Relaxed structures: Sc2GaAlO6

In Sc2GaAlO6, every Sc atom was replaced by Y or In. Each began in the structure of Sc2GaAlO6, and the atoms and the lattice relaxed within its symmetry.

Sc2GaAlO6 (Cm), unstable to distortion according to a learned potential, relaxed in PBEsol (Quantum ESPRESSO):
{"group": "Cm", "cell": {"a": 10.995, "b": 3.03, "c": 6.624, "beta": 105.16}, "sites": [["Al", "2a", 0.1568, 0.5, 0.3435], ["Ga", "2a", 0.3439, 0, 0.6559], ["O", "2a", 0.014, 0.5, 0.7913], ["O", "2a", 0.1553, 0, 0.5188], ["O", "2a", 0.2097, 0, 0.156], ["O", "2a", 0.2879, 0.5, 0.8497], ["O", "2a", 0.3378, 0.5, 0.4694], ["O", "2a", 0.4905, 0, 0.2132], ["Sc", "2a", 0.1331, 0, 0.8291], ["Sc", "2a", 0.3711, 0.5, 0.1731]]}

In2GaAlO6 (Cm), held on the lattice of Sc2GaAlO6, relaxed in PBEsol (Quantum ESPRESSO):
{"group": "Cm", "cell": {"a": 10.994, "b": 3.03, "c": 6.624, "beta": 105.16}, "sites": [["Al", "2a", 0.1612, 0.5, 0.3434], ["Ga", "2a", 0.3404, 0, 0.6515], ["In", "2a", 0.1283, 0, 0.8302], ["In", "2a", 0.3756, 0.5, 0.1678], ["O", "2a", 0.0002, 0.5, 0.2129], ["O", "2a", 0.0034, 0.5, 0.8018], ["O", "2a", 0.1561, 0, 0.5177], ["O", "2a", 0.209, 0, 0.1614], ["O", "2a", 0.2867, 0.5, 0.844], ["O", "2a", 0.3392, 0.5, 0.4693]]}
